Relaxed structures: InAs

Films of InAs with (001) faces were cut to different thicknesses. Each has the bulk's composition, and bare surfaces. The in-plane lattice was held at the bulk's, and all atoms relaxed.

InAs (Fm-3m), relaxed in PBE (GPAW):
{"group": "Fm-3m", "cell": {"a": 5.739}, "sites": [["As", "4b", 0, 0, 0.5], ["In", "4a", 0, 0, 0]]}

The (001) surface of InAs (Fm-3m), 8.6 Å film, relaxed in PBE (GPAW):
6
Lattice="4.0583 0 0 0 4.0583 0 0 0 18.7508" pbc="T T F"
As 0 0 6.465
In 2.029 2.029 6.584
In 0 0 9.375
As 2.029 2.029 9.375
In 2.029 2.029 12.167
As 0 0 12.286

The (001) surface of InAs (Fm-3m), 11.5 Å film, relaxed in PBE (GPAW):
8
Lattice="4.0583 0 0 0 4.0583 0 0 0 21.6262" pbc="T T F"
As 0 0 6.442
In 2.029 2.029 6.706
In 0 0 9.24
As 2.029 2.029 9.521
As 0 0 12.106
In 2.029 2.029 12.386
In 0 0 14.92
As 2.029 2.029 15.184

The (001) surface of InAs (Fm-3m), 14.4 Å film, relaxed in PBE (GPAW):
10
Lattice="4.0583 0 0 0 4.0583 0 0 0 24.5015" pbc="T T F"
As 0 0 6.418
In 2.029 2.029 6.618
In 0 0 9.266
As 2.029 2.029 9.486
As 0 0 12.251
In 2.029 2.029 12.251
As 2.029 2.029 15.015
In 0 0 15.235
In 2.029 2.029 17.884
As 0 0 18.083

The (001) surface of InAs (Fm-3m), 17.3 Å film, relaxed in PBE (GPAW):
12
Lattice="4.0583 0 0 0 4.0583 0 0 0 27.3769" pbc="T T F"
As 0 0 6.372
In 2.029 2.029 6.608
In 0 0 9.188
As 2.029 2.029 9.479
As 0 0 12.283
In 2.029 2.029 12.29
In 0 0 15.087
As 2.029 2.029 15.094
As 0 0 17.898
In 2.029 2.029 18.189
In 0 0 20.769
As 2.029 2.029 21.005
